Orthorhombic Ta3Nb2MoW2 from first principles

Ta3Nb2MoW2 was built from Ta3Nb2Mo3 (Immm) by replacing 66.7% of the Mo by W in an ordered pattern.

We optimised the atoms and lattice with plane-wave r2SCAN, keeping the symmetry. For comparison we relaxed it with the hybrid HSE06 and PBEsol.

Computing times, on virtual CPUs of a shared AMD EPYC server
Method | k-points | One run
r2SCAN | 11×11×11 | 2.8 min on 1 CPU
PBEsol | 11×11×11 | 98 s on 1 CPU
r2SCAN+D3(BJ) | 11×11×11 | 85 s on 1 CPU
HSE06 | 9×9×9 | 44 s on 16 CPUs
One run is the wall time to compute the 8-atom cell from scratch, at fixed geometry with those k-points, plus any analysis of its bands, orbitals and charges, which differs between methods.

HSE06 tends to make a metal's bands too wide and its moments too large, so a GGA is often nearer to measurement. The density of states is a broadened average over interpolated bands, and can be 20% or more from the value at the Fermi level itself.

Property | r2SCAN | HSE06 | PBEsol
Formation energy (eV/atom) | −0.100 | −0.106 | −0.101
Volume per atom (Å³) | 17.04 | 16.97 | 16.69
Bulk modulus (GPa) | 228 | n/a | 235
Density of states within 0.4 eV of E_F (states/eV per atom) | 0.88 | 0.73 | 0.89
Shear modulus (GPa) | 57 | n/a | 64
Debye temperature from elasticity (K) | 260 | n/a | 273

It has no band gap in r2SCAN, and the states at the Fermi level are mainly Nb d, Ta d and W d. It has none in HSE06 either.

At 0 K, PBEsol finds no imaginary vibration at the zone centre.

The crystal is orthorhombic (Immm). Its primitive cell in JSON:
{"lattice_angstrom": [[-3.2366, 0.0, 0.0], [0.0, 4.6149, 0.0], [1.6183, -2.3075, -9.1274]], "species": ["Nb", "Nb", "Mo", "W", "W", "Ta", "Ta", "Ta"], "fractional": [[0.7532, 0.7532, 0.5063], [0.2468, 0.2468, 0.4937], [0.5, 0.5, 0.0], [0.3751, 0.8751, 0.7502], [0.6249, 0.1249, 0.2498], [0.0, 0.0, 0.0], [0.1213, 0.6213, 0.2426], [0.8787, 0.3787, 0.7574]]}